Relaxed structures: HfSn2SiO8

In HfSn2SiO8, one Sn atom in 6 was replaced by Al or Ge. All runs used one cell of 36 atoms, in which the atoms and the lattice relaxed.

Al substituting for Sn in HfSn2SiO8 (C2/m), 1 in 6, spin-polarized, relaxed in PBE (VASP):
36
Lattice="-4.5817 3.0865 -4.6824 4.612 3.0989 -4.7048 0.0027 -6.1826 -4.6918" pbc="T T T"
Hf 0.118 -0.009 -11.768
O 0.892 1.734 -10.882
O 0.849 -1.745 -10.839
O -1.257 -0.036 -10.217
Sn -2.256 -1.625 -9.422
Sn 2.3 1.629 -9.35
Sn 2.316 -1.513 -9.345
O -3.223 -3.233 -8.64
O 1.301 0.04 -8.554
O 1.367 -3.091 -8.301
O -3.156 -0.023 -8.289
O 1.392 3.205 -8.314
O -0.848 -1.731 -7.89
O 3.816 -1.358 -7.901
O -0.805 1.748 -7.933
O -0.848 4.459 -7.854
Si -0.039 -3.113 -7.064
Si -4.529 0.018 -7.003
Hf -0.074 0.013 -7.004
Si 0.021 3.093 -7.04
O 0.829 -4.454 -6.189
O 0.81 -1.725 -6.188
O 0.89 1.728 -6.226
O -3.69 1.359 -6.137
O -1.412 -3.072 -5.779
O 3.258 0.008 -5.788
O -1.35 2.982 -5.766
O 3.327 3.112 -5.469
O -1.345 0.138 -5.427
Sn 2.31 -1.57 -4.744
Al -2.285 1.544 -4.688
Sn 2.312 1.55 -4.699
O 1.296 -0.012 -3.929
O -0.815 -1.728 -3.196
O -0.881 1.729 -3.239
Hf 0.006 0 -2.346

Ge substituting for Sn in HfSn2SiO8 (C2/m), 1 in 6, relaxed in PBE (VASP):
36
Lattice="-4.5659 3.0912 -4.6747 4.6176 3.0944 -4.7241 0.0227 -6.1911 -4.7031" pbc="T T T"
Hf 0.112 -0.025 -11.748
O 0.873 -1.763 -10.863
O 0.922 1.724 -10.896
O -1.236 -0.036 -10.209
Sn -2.257 -1.607 -9.41
Sn 2.349 -1.536 -9.383
O -3.219 -3.241 -8.626
O 1.336 0.028 -8.593
O 1.477 3.199 -8.364
O 1.404 -3.098 -8.323
O -3.127 -0.023 -8.287
O -0.823 -1.731 -7.906
O 3.835 -1.379 -7.925
O -0.774 1.756 -7.939
O -0.831 4.444 -7.849
Si -0.004 -3.101 -7.082
Hf -0.012 0.017 -7.054
Si -4.515 0 -6.996
Si 0.038 3.092 -7.05
O 0.907 1.739 -6.251
O 0.837 -4.455 -6.213
O 0.83 -1.72 -6.203
O -3.659 1.372 -6.128
O -1.392 -3.079 -5.791
O 3.261 -0.001 -5.805
O -1.4 2.985 -5.736
O -1.299 0.139 -5.452
O 3.349 3.101 -5.484
Sn 2.316 -1.563 -4.745
Sn -2.261 -1.494 -4.668
Ge -2.271 1.545 -4.688
Sn 2.321 1.546 -4.712
O 1.293 -0.008 -3.941
O -0.79 -1.738 -3.191
O -0.882 1.717 -3.247
Hf 0.012 -0.001 -2.35
